Computed properties of PtZnC6P6 (Fm-3m)

This crystal was derived from PtZnC6N6 (Fm-3m) by replacing N by P.

Method
r2SCAN: meta-GGA DFT (our DFT code), gave the structure
HSE06: hybrid DFT (VASP), at the r2SCAN geometry
PBEsol: plane-wave DFT (our DFT code), relaxed for itself

Computing times, on virtual CPUs of a shared AMD EPYC server
Method | k-points | One run
r2SCAN (our DFT code) | 4×4×4 | 30 s on 1 CPU
PBEsol (our DFT code) | 4×4×4 | 21 s on 1 CPU
SCAN+rVV10 (VASP) | 4×4×4 | not given
LAK (VASP) | 4×4×4 | not given
HSE06 (VASP) | 2×2×2 | not given
One run is the wall time to compute the 14-atom cell from scratch, at fixed geometry with those k-points, plus any analysis of its bands, orbitals and charges, which differs between methods.

A machine-learned potential finds that this structure, once disturbed, distorts and gains at least 154 meV per atom. Spin-orbit coupling is left out of the properties listed below, though the crystal holds Pt. The formation energy's elemental references include diamond-cubic C and orthorhombic P.

Structure
The crystal is cubic (Fm-3m). Its primitive cell in extended XYZ format, in Å:
14
Lattice="-4.3269 -4.3269 6.1192 -4.3269 4.3269 6.1192 -8.6538 0 0" pbc="T T T"
C -7.231 -1.422 6.119
C -10.076 1.422 6.119
C -7.231 1.422 6.119
C -10.076 -1.422 6.119
C -8.654 0 4.108
C -8.654 0 8.131
P -6.135 -2.519 6.119
P -11.172 2.519 6.119
P -6.135 2.519 6.119
P -11.172 -2.519 6.119
P -8.654 0 2.557
P -8.654 0 9.681
Zn 0 0 0
Pt -8.654 0 6.119

Stability
At 0 K, r2SCAN finds it unstable, with imaginary vibration at the zone centre (down to 58i cm⁻¹). In r2SCAN it is unstable against its elements.

Properties
Band gap (eV): r2SCAN gives 1.96, HSE06 gives 2.68, PBEsol gives 1.67
Formation energy (eV/atom): r2SCAN gives 1.252, PBEsol gives 1.381
Volume per atom (Å³): r2SCAN gives 32.73, PBEsol gives 31.97
Harmonic-mean electron mass (m_e): r2SCAN gives 0.435, PBEsol gives 0.442

In r2SCAN the gap is direct; the valence edge is mainly P p and C p; the conduction edge is mainly Zn s and P s.